Tetragonal Mo2RhAl5 from first principles

Mo2RhAl5 was derived from Mo2AgAl5 (P4/mmm; itself made from W2CuAl5 by substitution) by replacing Ag by Rh.

How was it computed?
We optimised the atoms and lattice with plane-wave PBEsol, keeping the symmetry. For comparison we relaxed it with the machine-learned potential PET-MAD-S 1.6.

Computing times, on virtual CPUs of a shared Intel Xeon (Granite Rapids) server
Method | k-points | One run
PBEsol | 10×10×5 | 43 s on 1 CPU
r2SCAN | 10×10×5 | 20 s on 1 CPU
PET-MAD-S 1.6 | n/a | under 1 s on 1 CPU
One run is the wall time to compute the 8-atom cell from scratch, at fixed geometry with those k-points, plus any analysis of its bands, orbitals and charges, which differs between methods.

The resistivity is only the part that phonons cause in a perfect, ordered crystal, by the Boltzmann equation with harmonic phonons and no thermal expansion. In tests, half of 39 compounds measured 1.2 to 2 times PBEsol's, in part from their defects. A third measured more, carbides often several times as much, and a few somewhat less. With a mean free path under about 3 nm a real metal's resistivity begins to saturate. That is left out, and may be why PBEsol puts titanium's and vanadium's about 25% high. The mean over directions is the inverse of the mean conductivity, and is near a polycrystal's value.

Where are the atoms?
The crystal is tetragonal (P4/mmm). Its primitive cell in extended XYZ format, in Å:
8
Lattice="3.8068 0 0 0 3.8068 0 0 0 8.1274" pbc="T T T"
Al 0 1.903 2.12
Al 1.903 0 6.007
Al 1.903 0 2.12
Al 0 1.903 6.007
Al 1.903 1.903 0
Mo 0 0 0
Mo 1.903 1.903 4.064
Rh 0 0 4.064

What is known of its stability?
At 0 K, PBEsol finds no imaginary vibration in a supercell of 144 atoms, though PET-MAD-S 1.6 finds it unstable, with imaginary vibration in a supercell of 32 atoms (down to 38i cm⁻¹).

What does the calculation predict?
Property | Method and value
Formation energy (eV/atom) | PBEsol gives −0.232, PET-MAD-S 1.6 gives −0.273
Volume per atom (Å³) | PBEsol gives 14.72, PET-MAD-S 1.6 gives 14.91
Resistivity from phonons at 300 K (mean over directions), in μΩ cm | PBEsol gives 67.2
Bulk modulus (GPa) | PBEsol gives 161, PET-MAD-S 1.6 gives 154

It has no band gap in PBEsol, and the states at the Fermi level are mainly Mo d and Rh d.